Hf3TaS5Te3 (P3m1)

Hf3TaS5Te3 was modelled from Hf3ZrS5Te3 (P3m1; itself made from HfS2 by substitution) by replacing Zr by Ta.

Method
VASP relaxed the cell in rev-vdW-DF2, with PBE PAW potentials (S, Te, Hf_pv, Ta_pv), a 450 eV cutoff, Gaussian smearing of 0.1 eV. That geometry also served for the hybrid HSE06 (VASP) and the hybrid HSEsol (VASP). A copy was also relaxed with r2SCAN+rVV10 (VASP).

Computing times, on virtual CPUs of a shared Intel Xeon server
Method | k-points | One run
rev-vdW-DF2 (VASP) | 9×9×1 | 3.5 min on 8 CPUs
r2SCAN+rVV10 (VASP) | 9×9×1 | 11 min on 12 CPUs
MS-PBEl (VASP) | 9×9×1 | 8.5 min on 1 CPU
HSEsol (VASP) | 8×8×1 | 8.4 min on 16 CPUs
HSE06 (VASP) | 8×8×1 | 10 min on 16 CPUs
One run is the wall time to compute the 12-atom cell from scratch, at fixed geometry with those k-points, plus any analysis of its bands, orbitals and charges, which differs between methods. HSEsol (VASP) takes its exact exchange from every second k-point along each axis. HSE06 (VASP) takes its exact exchange from every second k-point along each axis.

The formation energy's elemental references include the S8 molecule. HSE06 tends to make a metal's bands too wide and its moments too large, so a GGA is often nearer to measurement. HSEsol tends to make a metal's bands too wide and its moments too large, so a GGA is often nearer to measurement. HSEsol is HSE06's screened hybrid on PBEsol in place of PBE. The density of states is a broadened average over interpolated bands, and can be 20% or more from the value at the Fermi level itself.

Structure
The crystal is trigonal (P3m1). Its primitive cell in POSCAR format:
Hf3TaS5Te3
1.0
1.8219 -3.1557 0
1.8219 3.1557 0
0 0 24.9947
S Ta Te Hf
5 1 3 3
Direct
0.3333 0.6667 0.0641
0.6667 0.3333 0.436
0.3333 0.6667 0.3192
0.3333 0.6667 0.5516
0.3333 0.6667 0.8103
0 0 0.01
0.6667 0.3333 0.1855
0.6667 0.3333 0.6761
0.6667 0.3333 0.9343
0 0 0.2644
0 0 0.4937
0 0 0.7548

Properties
Method | Formation energy (eV/atom) | Volume per atom (Å³) | Density of states within 0.4 eV of E_F (states/eV per atom)
rev-vdW-DF2 | −1.223 | 23.95 | 0.36
HSE06 | n/a | n/a | 0.26
r2SCAN+rVV10 | −1.350 | 24.54 | 0.33
HSEsol | n/a | n/a | 0.26

It has no band gap in rev-vdW-DF2, and the states at the Fermi level are mainly Ta d and Hf d. It has none in HSEsol or HSE06 either.